Crystal record: AgBS2 (Pmc21)

The starting structure is that of GeSe (Pnma), with Ge replaced by equal parts of Ag and B and Se replaced by S in one ordered arrangement.

The geometry is from rev-vdW-DF2 (VASP, 520 eV cutoff) under symmetry constraints.

Computing times, on virtual CPUs of a shared server
Method | k-points | One run
rev-vdW-DF2 (VASP) | 11×9×3 | not given
rSCAN (Quantum ESPRESSO) | 11×9×3 | 4.2 min on 6 CPUs
One run is the wall time to compute the 8-atom cell from scratch, at fixed geometry with those k-points, plus any analysis of its bands, orbitals and charges, which differs between methods.

A machine-learned potential finds that this structure, once disturbed, distorts and gains at least 44 meV per atom. The relaxed crystal lies within 0.1 Å of the higher symmetry Amm2. In a test of crystals so near a higher symmetry, about one in twenty had stopped over 1 meV per atom short of its minimum. The density of states is a broadened average over interpolated bands, and can be 20% or more from the value at the Fermi level itself. The formation energy's elemental references include the S8 molecule.

Property | rev-vdW-DF2
Formation energy (eV/atom) | −0.245
Volume per atom (Å³) | 19.14
Density of states within 0.4 eV of E_F (states/eV per atom) | 0.14

It has no band gap in rev-vdW-DF2, and the states at the Fermi level are mainly S p and B p.

The crystal is orthorhombic (Pmc21). Its primitive cell in JSON:
{"lattice_angstrom": [[3.1337, 0.0, 0.0], [0.0, 4.0408, 0.0], [0.0, 0.0, 12.0909]], "species": ["B", "B", "S", "S", "S", "S", "Ag", "Ag"], "fractional": [[0.5, 0.7517, 0.8162], [0.5, 0.2483, 0.3162], [0.0, 0.7515, 0.9003], [0.5, 0.2477, 0.1683], [0.5, 0.7523, 0.6683], [0.0, 0.2485, 0.4003], [0.0, 0.7475, 0.1152], [0.0, 0.2525, 0.6152]]}